Relaxed structures: CoCr2Se4

Films of CoCr2Se4 with (001) faces were cut to different thicknesses. Each has the bulk's composition, and bare surfaces. The in-plane lattice was held at the bulk's, and all atoms relaxed.

The (001) surface of CoCr2Se4 (C2/m), 5.4 Å film, spin-polarized, relaxed in PBEsol (doubtful: the cells may differ in a second way, such as a distortion that only some of them made, so their differences needn't come from the stated change):
7
Lattice="3.5972 0 0 -1.7986 6.1672 0 0 0 17.8291" pbc="T T F"
Se 1.799 2.142 6.783
Se 0 4.661 7.899
Cr 1.799 0.764 8.529
Co 1.799 3.181 8.915
Cr 1.799 5.597 9.3
Se 0 1.7 9.93
Se 1.799 4.219 11.046

The (001) surface of CoCr2Se4 (C2/m), 5.4 Å film, spin-polarized, relaxed in r2SCAN (doubtful):
7
Lattice="3.6589 0 0 -1.8295 6.4043 0 0 0 17.8291" pbc="T T F"
Se 1.829 2.63 6.558
Cr 1.829 0.921 8.056
Se 0 4.928 8.188
Co 1.829 3.303 8.915
Se 0 1.678 9.641
Cr 1.829 5.685 9.773
Se 1.829 3.975 11.271

The (001) surface of CoCr2Se4 (C2/m), 10.9 Å film, spin-polarized, relaxed in PBEsol (doubtful: the cells may differ in a second way, such as a distortion that only some of them made, so their differences needn't come from the stated change):
14
Lattice="3.5972 0 0 -1.7986 6.1672 0 0 0 23.2542" pbc="T T F"
Se 1.799 2.391 6.791
Cr 1.799 0.767 8.325
Se 0 4.665 8.488
Co 1.799 3.226 9.004
Se 0 1.643 9.53
Cr 1.799 5.525 10.24
Se 1.799 3.426 11.454
Se 0 6.116 11.8
Cr 0 4.017 13.014
Se 0 1.732 13.724
Co 1.799 0.148 14.251
Se 1.799 4.877 14.767
Cr 1.799 2.608 14.929
Se 1.799 0.984 16.463

The (001) surface of CoCr2Se4 (C2/m), 16.3 Å film, spin-polarized, relaxed in PBEsol:
21
Lattice="3.5972 0 0 -1.7986 6.1672 0 0 0 28.6792" pbc="T T F"
Se 1.799 2.964 6.587
Cr 1.799 0.929 7.647
Se 0 4.818 8.674
Co 1.799 3.242 8.936
Se 0 1.512 9.154
Cr 1.799 5.52 10.44
Se 1.799 3.238 11.342
Se 1.799 0.125 11.919
Cr 0 4.012 12.827
Se 0 1.852 14.172
Co 1.799 0.194 14.34
Se 1.799 4.703 14.508
Cr 1.799 2.543 15.852
Se 1.799 0.263 16.76
Se 0 3.317 17.337
Cr 0 1.035 18.239
Se 1.799 5.043 19.525
Co 0 3.313 19.743
Se 1.799 1.737 20.005
Cr 0 5.626 21.033
Se 0 3.591 22.092

The (001) surface of CoCr2Se4 (C2/m), 16.3 Å film, spin-polarized, relaxed in r2SCAN:
21
Lattice="3.6589 0 0 -1.8295 6.4043 0 0 0 28.6792" pbc="T T F"
Se 1.829 2.96 6.431
Cr 1.829 0.914 7.538
Se 0 5.008 8.561
Co 1.829 3.313 8.818
Se 0 1.533 9.055
Cr 1.829 5.731 10.331
Se 1.829 3.424 11.274
Se 1.829 0.039 11.858
Cr 0 4.13 12.819
Se 0 1.948 14.183
Co 1.829 0.201 14.34
Se 1.829 4.859 14.497
Cr 1.829 2.678 15.86
Se 1.829 0.363 16.821
Se 0 3.384 17.405
Cr 0 1.076 18.348
Se 1.829 5.274 19.624
Co 0 3.494 19.861
Se 1.829 1.799 20.118
Cr 0 5.894 21.142
Se 0 3.847 22.248
